Relaxed structures: Mg2Au9Ag

One point defect at a time was put into Mg2Au9Ag: Ag vacancy; Ag interstitial. The perfect cell has 48 atoms. Its lattice was held, and the atoms relaxed.

Mg2Au9Ag (P4/mmm), relaxed in r2SCAN:
{"group": "P4/mmm", "cell": {"a": 4.094, "c": 12.412}, "sites": [["Ag", "1a", 0, 0, 0], ["Au", "1c", 0.5, 0.5, 0], ["Au", "2e", 0, 0.5, 0.5], ["Au", "2h", 0.5, 0.5, 0.3346], ["Au", "4i", 0, 0.5, 0.1695], ["Mg", "2g", 0, 0, 0.332]]}

A neutral Ag vacancy in Mg2Au9Ag (P4/mmm), 48-atom cell, relaxed in r2SCAN:
{"group": "I4/mmm", "cell": {"a": 8.189, "c": 24.824}, "sites": [["Ag", "2b", 0, 0, 0.5], ["Ag", "4c", 0, 0.5, 0], ["Au", "8h", 0.2441, 0.2441, 0], ["Au", "16m", 0.2497, 0.2497, 0.1666], ["Au", "16n", 0, 0.2462, 0.0832], ["Au", "16n", 0, 0.2502, 0.4161], ["Au", "16n", 0, 0.2505, 0.2501], ["Mg", "4e", 0, 0, 0.1658], ["Mg", "4e", 0, 0, 0.3344], ["Mg", "8g", 0, 0.5, 0.1649]]}

A neutral Ag vacancy in Mg2Au9Ag (P4/mmm), 48-atom cell, relaxed in PBEsol:
{"group": "I4/mmm", "cell": {"a": 8.133, "c": 24.524}, "sites": [["Ag", "2b", 0, 0, 0.5], ["Ag", "4c", 0, 0.5, 0], ["Au", "8h", 0.2451, 0.2451, 0], ["Au", "16m", 0.2498, 0.2498, 0.1663], ["Au", "16n", 0, 0.2459, 0.0826], ["Au", "16n", 0, 0.2504, 0.4167], ["Au", "16n", 0, 0.2504, 0.2501], ["Mg", "4e", 0, 0, 0.1657], ["Mg", "4e", 0, 0, 0.3346], ["Mg", "8g", 0, 0.5, 0.1647]]}

A neutral Ag interstitial in Mg2Au9Ag (P4/mmm), 48-atom cell, relaxed in r2SCAN:
{"group": "I4/mmm", "cell": {"a": 8.189, "c": 24.824}, "sites": [["Ag", "2a", 0, 0, 0], ["Ag", "4d", 0, 0.5, 0.25], ["Ag", "4e", 0, 0, 0.2499], ["Au", "8f", 0.25, 0.25, 0.25], ["Au", "8i", 0, 0.3128, 0], ["Au", "8j", 0, 0.2303, 0.5], ["Au", "16m", 0.2417, 0.2417, 0.0827], ["Au", "16n", 0, 0.2461, 0.3352], ["Au", "16n", 0, 0.2565, 0.1687], ["Mg", "4e", 0, 0, 0.1022], ["Mg", "4e", 0, 0, 0.4141], ["Mg", "8g", 0, 0.5, 0.0907]]}

A neutral Ag interstitial in Mg2Au9Ag (P4/mmm), 48-atom cell, relaxed in PBEsol:
{"group": "I4/mmm", "cell": {"a": 8.133, "c": 24.524}, "sites": [["Ag", "2a", 0, 0, 0], ["Ag", "4d", 0, 0.5, 0.25], ["Ag", "4e", 0, 0, 0.2499], ["Au", "8f", 0.25, 0.25, 0.25], ["Au", "8i", 0, 0.3116, 0], ["Au", "8j", 0, 0.2309, 0.5], ["Au", "16m", 0.243, 0.243, 0.083], ["Au", "16n", 0, 0.2465, 0.3344], ["Au", "16n", 0, 0.256, 0.1689], ["Mg", "4e", 0, 0, 0.1017], ["Mg", "4e", 0, 0, 0.4138], ["Mg", "8g", 0, 0.5, 0.0907]]}
